Relaxed structures: TaWC2

A uniaxial stress strained TaWC2 along [0001]. Positive strain is tensile. Indices refer to the conventional cell of the ordered crystal (R-3m). On the cubic axes of the simpler crystal in which Ta and W aren't told apart, [0001] is of the type <111>. The atoms and the rest of the lattice relaxed, so that the only stress is the imposed one.

TaWC2 (R-3m), +1.2% uniaxial strain along [0001], relaxed in PBE (VASP):
{"group": "R-3m", "cell": {"a": 3.124, "c": 15.49}, "sites": [["C", "6c", 0, 0, 0.2512], ["Ta", "3b", 0, 0, 0.5], ["W", "3a", 0, 0, 0]]}

TaWC2 (R-3m), +2.4% uniaxial strain along [0001], relaxed in PBE (VASP):
{"group": "R-3m", "cell": {"a": 3.113, "c": 15.674}, "sites": [["C", "6c", 0, 0, 0.2512], ["Ta", "3b", 0, 0, 0.5], ["W", "3a", 0, 0, 0]]}

TaWC2 (R-3m), +3.6% uniaxial strain along [0001], relaxed in PBE (VASP):
{"group": "R-3m", "cell": {"a": 3.103, "c": 15.858}, "sites": [["C", "6c", 0, 0, 0.2513], ["Ta", "3b", 0, 0, 0.5], ["W", "3a", 0, 0, 0]]}

TaWC2 (R-3m), +3.6% uniaxial strain along [0001], other dimensions held, relaxed in PBE (VASP):
{"group": "R-3m", "cell": {"a": 3.135, "c": 15.858}, "sites": [["C", "6c", 0, 0, 0.2512], ["Ta", "3b", 0, 0, 0.5], ["W", "3a", 0, 0, 0]]}
